Relaxed structures: In3Ga4AlAs8

One point defect at a time was put into In3Ga4AlAs8: Ga vacancy; In vacancy (site 2 of 3). The perfect cell has 32 atoms. Its lattice was held, and the atoms relaxed.

In3Ga4AlAs8 (Amm2), relaxed in PBEsol (our DFT code):
{"group": "Amm2", "cell": {"a": 8.226, "b": 8.218, "c": 11.665}, "sites": [["Al", "2b", 0.5, 0, 0.7495], ["As", "4c", 0.2503, 0, 0.115], ["As", "4c", 0.2623, 0, 0.6202], ["As", "4d", 0, 0.249, 0.387], ["As", "4e", 0.5, 0.2389, 0.878], ["Ga", "8f", 0.2537, 0.2498, 0.4999], ["In", "2a", 0, 0, 0.2503], ["In", "2a", 0, 0, 0.7495], ["In", "2b", 0.5, 0, 0.2506]]}

A neutral Ga vacancy in In3Ga4AlAs8 (Amm2), 32-atom cell, relaxed in PBEsol (our DFT code):
31
Lattice="0 -8.2178 0 8.2263 0 0 0 0 11.6653" pbc="T T T"
Ga 2.076 -6.155 -0.001
Ga 2.084 -2.064 0.034
Ga 6.139 -2.073 0
As 2.058 -8.2 1.375
As 6.183 -8.194 1.366
As 2.153 -4.118 1.442
As 6.081 -4.129 1.419
In 0.022 -8.081 3.026
In 4.11 -8.106 3.003
In 8.223 -4.174 2.99
Al 4.126 -4.13 2.964
As 4.101 -2.107 4.394
As 8.218 -2.017 4.509
As 4.035 -6.011 4.574
As 0.201 -6.104 4.795
Ga 6.162 -6.136 5.811
Ga 6.124 -2.022 5.836
Ga 2.075 -2.083 5.866
As 2.04 -4.376 6.824
As 2.14 -8.176 7.108
As 6.062 -8.194 7.248
As 6.154 -4.086 7.187
In 0.111 -4.129 8.645
In 3.984 -4.152 8.656
In 0.054 -0.023 8.691
Al 4.043 -0.029 8.694
As 4.086 -6.272 10.209
As 4.085 -2.006 10.219
As 0.002 -6.16 10.307
As 0.02 -2.095 10.322
Ga 6.129 -6.155 11.632

A neutral Ga vacancy in In3Ga4AlAs8 (Amm2), 32-atom cell, relaxed in r2SCAN (VASP):
31
Lattice="0 -8.2365 0 8.2408 0 0 0 0 11.6961" pbc="T T T"
Ga 2.083 -6.175 0
Ga 2.09 -2.067 0.03
As 2.058 -8.223 1.373
As 6.193 -8.218 1.354
As 2.161 -4.128 1.438
As 6.089 -4.133 1.411
In 4.121 -8.151 2.986
In 0.014 -8.115 3.017
In 8.235 -4.159 2.982
Al 4.137 -4.125 2.952
As 4.115 -2.121 4.4
As 4.113 -6.033 4.511
As 8.227 -2.018 4.517
As 0.129 -6.119 4.74
Ga 6.164 -6.151 5.85
Ga 2.079 -2.078 5.852
Ga 6.136 -2.034 5.851
As 2.037 -4.303 6.926
As 6.161 -4.094 7.211
As 2.156 -0.028 7.198
As 6.069 -8.22 7.269
In 4.011 -4.156 8.695
In 0.083 -4.13 8.689
In 0.037 -0.019 8.728
Al 4.076 -0.034 8.739
As 4.096 -6.287 10.241
As 0.001 -6.169 10.345
As 4.1 -2.008 10.258
As 0.017 -2.095 10.364
Ga 6.14 -6.171 11.666
Ga 6.151 -2.077 11.695

A neutral In vacancy (site 2 of 3) in In3Ga4AlAs8 (Amm2), 32-atom cell, relaxed in PBEsol (our DFT code):
{"group": "Pmm2", "cell": {"a": 8.218, "b": 8.226, "c": 11.665}, "sites": [["Al", "1b", 0, 0.5, 0.7484], ["Al", "1d", 0.5, 0.5, 0.2521], ["As", "2e", 0.2456, 0, 0.3847], ["As", "2e", 0.2463, 0, 0.8929], ["As", "2f", 0.2388, 0.5, 0.8779], ["As", "2f", 0.2401, 0.5, 0.3636], ["As", "2g", 0, 0.2616, 0.6184], ["As", "2g", 0, 0.2899, 0.1354], ["As", "2h", 0.5, 0.2495, 0.6116], ["As", "2h", 0.5, 0.2639, 0.1191], ["Ga", "4i", 0.2398, 0.2581, 0.0074], ["Ga", "4i", 0.2472, 0.2606, 0.4928], ["In", "1a", 0, 0, 0.2397], ["In", "1a", 0, 0, 0.749], ["In", "1c", 0.5, 0, 0.2484], ["In", "1c", 0.5, 0, 0.7544], ["In", "1d", 0.5, 0.5, 0.7497]]}
